Relaxed structures: Mo4Cr3

In Mo4Cr3, one Mo atom in 16 (14-fold site) was replaced by W or Pb. All runs used one cell of 28 atoms, in which the atoms and the lattice relaxed.

Mo4Cr3 (Cmmm), relaxed in r2SCAN:
{"group": "Cmmm", "cell": {"a": 4.806, "b": 8.315, "c": 4.899}, "sites": [["Cr", "2c", 0, 0.5, 0.5], ["Cr", "4f", 0.25, 0.25, 0.5], ["Mo", "4i", 0, 0.3334, 0], ["Mo", "4k", 0, 0, 0.2475]]}

Mo4Cr3 (Cmmm), relaxed in PBEsol:
{"group": "Cmmm", "cell": {"a": 4.779, "b": 8.271, "c": 4.869}, "sites": [["Cr", "2c", 0, 0.5, 0.5], ["Cr", "4f", 0.25, 0.25, 0.5], ["Mo", "4i", 0, 0.3333, 0], ["Mo", "4k", 0, 0, 0.2477]]}

W substituting for Mo (14-fold site) in Mo4Cr3 (Cmmm), 1 in 16, relaxed in r2SCAN:
{"group": "Fmm2", "cell": {"a": 9.603, "b": 16.626, "c": 9.82}, "sites": [["Cr", "8c", 0, 0.25, 0.75], ["Cr", "8d", 0.2494, 0, 0.7499], ["Cr", "16e", 0.1247, 0.125, 0.7498], ["Cr", "16e", 0.1252, 0.1253, 0.2501], ["Mo", "4a", 0, 0, 0.1272], ["Mo", "4a", 0, 0, 0.3766], ["Mo", "4a", 0, 0, 0.6222], ["Mo", "8b", 0.25, 0.25, 0.1237], ["Mo", "8b", 0.25, 0.25, 0.3765], ["Mo", "8c", 0, 0.1662, 0.9999], ["Mo", "8c", 0, 0.1666, 0.5002], ["Mo", "16e", 0.2494, 0.0832, 0.9993], ["W", "4a", 0, 0, 0.8768]]}

W substituting for Mo (14-fold site) in Mo4Cr3 (Cmmm), 1 in 16, relaxed in PBEsol:
{"group": "Fmm2", "cell": {"a": 9.554, "b": 16.533, "c": 9.759}, "sites": [["Cr", "8c", 0, 0.25, 0.2499], ["Cr", "8d", 0.2495, 0, 0.7499], ["Cr", "16e", 0.1249, 0.125, 0.7497], ["Cr", "16e", 0.1251, 0.1253, 0.2501], ["Mo", "4a", 0, 0, 0.1273], ["Mo", "4a", 0, 0, 0.3767], ["Mo", "4a", 0, 0, 0.6224], ["Mo", "8b", 0.25, 0.25, 0.1238], ["Mo", "8b", 0.25, 0.25, 0.3763], ["Mo", "8c", 0, 0.1664, 0.9996], ["Mo", "8c", 0, 0.1667, 0.4999], ["Mo", "16e", 0.2495, 0.0831, 0.9997], ["W", "4a", 0, 0, 0.8768]]}

W substituting for Mo (14-fold site) in Mo4Cr3 (Cmmm), 1 in 16, relaxed in HSE06:
{"group": "Fmm2", "cell": {"a": 9.462, "b": 16.645, "c": 9.765}, "sites": [["Cr", "8c", 0, 0.2498, 0.7498], ["Cr", "8d", 0.2484, 0, 0.7498], ["Cr", "16e", 0.1238, 0.1249, 0.7497], ["Cr", "16e", 0.126, 0.1254, 0.2501], ["Mo", "4a", 0, 0, 0.1287], ["Mo", "4a", 0, 0, 0.376], ["Mo", "4a", 0, 0, 0.6214], ["Mo", "8b", 0.25, 0.25, 0.1238], ["Mo", "8b", 0.25, 0.25, 0.3763], ["Mo", "8c", 0, 0.1659, 0.9998], ["Mo", "8c", 0, 0.1661, 0.5005], ["Mo", "16e", 0.2493, 0.0837, 0.9993], ["W", "4a", 0, 0, 0.8777]]}

Pb substituting for Mo (14-fold site) in Mo4Cr3 (Cmmm), 1 in 16, relaxed in r2SCAN:
{"group": "Fmm2", "cell": {"a": 9.625, "b": 16.582, "c": 9.965}, "sites": [["Cr", "8c", 0, 0.2494, 0.2481], ["Cr", "8d", 0.2478, 0, 0.749], ["Cr", "16e", 0.1249, 0.1246, 0.747], ["Cr", "16e", 0.1264, 0.126, 0.2504], ["Mo", "4a", 0, 0, 0.1459], ["Mo", "4a", 0, 0, 0.3788], ["Mo", "4a", 0, 0, 0.6151], ["Mo", "8b", 0.25, 0.25, 0.1209], ["Mo", "8b", 0.25, 0.25, 0.3745], ["Mo", "8c", 0, 0.1674, 0.4994], ["Mo", "8c", 0, 0.1696, 0.9986], ["Mo", "16e", 0.2482, 0.0841, 0.5008], ["Pb", "4a", 0, 0, 0.8866]]}

Pb substituting for Mo (14-fold site) in Mo4Cr3 (Cmmm), 1 in 16, relaxed in PBEsol:
{"group": "Fmm2", "cell": {"a": 9.561, "b": 16.505, "c": 9.908}, "sites": [["Cr", "8c", 0, 0.2495, 0.2486], ["Cr", "8d", 0.2484, 0, 0.7485], ["Cr", "16e", 0.1252, 0.1249, 0.7467], ["Cr", "16e", 0.126, 0.126, 0.2505], ["Mo", "4a", 0, 0, 0.1446], ["Mo", "4a", 0, 0, 0.3786], ["Mo", "4a", 0, 0, 0.6147], ["Mo", "8b", 0.25, 0.25, 0.1219], ["Mo", "8b", 0.25, 0.25, 0.3753], ["Mo", "8c", 0, 0.1673, 0.4993], ["Mo", "8c", 0, 0.1694, 0.999], ["Mo", "16e", 0.2478, 0.0842, 0.5006], ["Pb", "4a", 0, 0, 0.8855]]}

Pb substituting for Mo (14-fold site) in Mo4Cr3 (Cmmm), 1 in 16, relaxed in HSE06:
{"group": "Fmm2", "cell": {"a": 9.62, "b": 16.355, "c": 9.926}, "sites": [["Cr", "8c", 0, 0.2486, 0.2476], ["Cr", "8d", 0.2463, 0, 0.7504], ["Cr", "16e", 0.123, 0.1244, 0.7474], ["Cr", "16e", 0.1284, 0.1257, 0.2502], ["Mo", "4a", 0, 0, 0.1485], ["Mo", "4a", 0, 0, 0.3789], ["Mo", "4a", 0, 0, 0.6159], ["Mo", "8b", 0.25, 0.25, 0.118], ["Mo", "8b", 0.25, 0.25, 0.3718], ["Mo", "8c", 0, 0.1681, 0.4996], ["Mo", "8c", 0, 0.1709, 0.9976], ["Mo", "16e", 0.2489, 0.0835, 0.5019], ["Pb", "4a", 0, 0, 0.8887]]}
